Crystal record: InYO2 (P63/mmc)

InYO2 was derived from InBiO2 (P63/mmc) by replacing Bi by Y.

Method
r2SCAN: meta-GGA DFT (our DFT code), gave the structure
HSE06: hybrid DFT (our DFT code), relaxed for itself
PBEsol: plane-wave DFT (our DFT code), relaxed for itself
SevenNet-0: machine-learned potential, relaxed for itself

Computing times, on virtual CPUs of a shared AMD EPYC server
Method | k-points | One run
r2SCAN (our DFT code) | 12×12×3 | 33 s on 1 CPU
r2SCAN (VASP) | 12×12×3 | not given
PBEsol (our DFT code) | 12×12×3 | 19 s on 1 CPU
v2-sregTM (VASP) | 12×12×3 | not given
SCAN (VASP) | 12×12×3 | not given
HSE06 (our DFT code) | 10×10×3 | 32 s on 4 CPUs
SevenNet-0 | n/a | under 1 s on 1 CPU
One run is the wall time to compute the 8-atom cell from scratch, at fixed geometry with those k-points, plus any analysis of its bands, orbitals and charges, which differs between methods.

HSE06 tends to make a metal's bands too wide and its moments too large, so a GGA is often nearer to measurement. The density of states is a broadened average over interpolated bands, and can be 20% or more from the value at the Fermi level itself.

Properties
Formation energy (eV/atom): r2SCAN gives −1.828, HSE06 gives −1.652, PBEsol gives −1.682, SevenNet-0 gives −1.622
Volume per atom (Å³): r2SCAN gives 16.65, HSE06 gives 16.63, PBEsol gives 16.54, SevenNet-0 gives 17.15
Bulk modulus (GPa): HSE06 gives 112, PBEsol gives 111
Density of states at E_F (states/eV per atom): r2SCAN gives 0.19, HSE06 gives 0.13, PBEsol gives 0.20
Shear modulus (GPa): PBEsol gives 37
Debye temperature from elasticity (K): PBEsol gives 329
Highest phonon at Γ (cm⁻¹): r2SCAN gives 568, HSE06 gives 569, PBEsol gives 567, SevenNet-0 gives 595

It has no band gap in r2SCAN. It has none in HSE06 either.

Stability
At 0 K, r2SCAN finds no imaginary vibration at the zone centre, though SevenNet-0 finds it unstable, with imaginary vibration at the zone centre (down to 40i cm⁻¹).

Structure
data_InYO2
_symmetry_space_group_name_H-M 'P63/mmc'
_symmetry_Int_Tables_number 194
_cell_length_a 3.445
_cell_length_b 3.445
_cell_length_c 12.966
_cell_angle_alpha 90
_cell_angle_beta 90
_cell_angle_gamma 120
loop_
_atom_site_label
_atom_site_fract_x
_atom_site_fract_y
_atom_site_fract_z
O1 0.3333 0.6667 0.0794
In1 0 0 0
Y1 0.3333 0.6667 0.25